Relaxed structures: Ti2V2C3

In Ti2V2C3, a fraction x of the C atoms was replaced by Si. Every composition used one cell of 7 atoms with 3 of these sites, and the atoms and the lattice relaxed.

Ti2V2SiC2 (C2/m), unstable to distortion according to a learned potential, relaxed in PBEsol (ABINIT):
{"group": "C2/m", "cell": {"a": 12.109, "b": 2.963, "c": 5.248, "beta": 104.51}, "sites": [["C", "4i", 0.2494, 0.5, 0.2508], ["Si", "2a", 0, 0, 0], ["Ti", "4i", 0.1484, 0.5, 0.8562], ["V", "4i", 0.1619, 0, 0.3675]]}

Ti2V2Si2C (Cm), relaxed in PBEsol (ABINIT):
{"group": "Cm", "cell": {"a": 9.937, "b": 2.965, "c": 7.2, "beta": 120.68}, "sites": [["C", "2a", 0.2087, 0, 0.7256], ["Si", "2a", 0.0814, 0, 0.0363], ["Si", "2a", 0.3362, 0.5, 0.3601], ["Ti", "2a", 0.0591, 0.5, 0.7084], ["Ti", "2a", 0.3644, 0, 0.0662], ["V", "2a", 0.1233, 0, 0.4013], ["V", "2a", 0.3269, 0.5, 0.702]]}

Ti2V2Si3 (C2/m), relaxed in PBEsol (ABINIT):
{"group": "C2/m", "cell": {"a": 9.349, "b": 3.458, "c": 6.545, "beta": 111.75}, "sites": [["Si", "2a", 0, 0, 0], ["Si", "4i", 0.1784, 0.5, 0.2067], ["Ti", "4i", 0.1176, 0.5, 0.7791], ["V", "4i", 0.1216, 0, 0.4265]]}
